Crystal record: VRuSi (P-62m)

VRuSi was derived from MoRuSi (P-62m; itself made from ZrRuSi by substitution) by replacing Mo by V.

Method
PBE: plane-wave DFT (VASP), gave the structure
PET-OMat-S: machine-learned potential, relaxed for itself

Computing times, on virtual CPUs of a shared server
Method | k-points | One run
PBE (VASP) | 6×6×8 | 4.3 min on 2 CPUs
PET-OMat-S | n/a | under 1 s on 1 CPU
One run is the wall time to compute the 9-atom cell from scratch, at fixed geometry with those k-points, plus any analysis of its bands, orbitals and charges, which differs between methods.

A machine-learned potential finds that this structure, once disturbed, distorts and gains at least 53 meV per atom. The density of states is a broadened average over interpolated bands, and can be 20% or more from the value at the Fermi level itself. Bulk VRuSi was computed with parallel spins. At its relaxed geometry under PBE, one antiparallel start ends about 20 meV per magnetic atom higher, and no other order was tried.

Structure
data_VRuSi
_symmetry_space_group_name_H-M 'P-62m'
_symmetry_Int_Tables_number 189
_cell_length_a 6.375
_cell_length_b 6.375
_cell_length_c 3.496
_cell_angle_alpha 90
_cell_angle_beta 90
_cell_angle_gamma 120
loop_
_atom_site_label
_atom_site_fract_x
_atom_site_fract_y
_atom_site_fract_z
Si1 0 0 0.5
Si2 0.3333 0.6667 0
V1 0 0.5855 0.5
Ru1 0 0.2551 0

Stability
At 0 K, PET-OMat-S finds it unstable, with imaginary vibration in a supercell of 72 atoms (down to 148i cm⁻¹).

Properties
Property | PBE | PET-OMat-S
Formation energy (eV/atom) | −0.475 | −0.490
Spin moment per atom (μB) | 0.31 | n/a
Volume per atom (Å³) | 13.67 | 13.67
Bulk modulus (GPa) | n/a | 205
Density of states at E_F (states/eV per atom) | 0.98 | n/a

It has no band gap in PBE, and the states at the Fermi level are mainly V d and Ru d.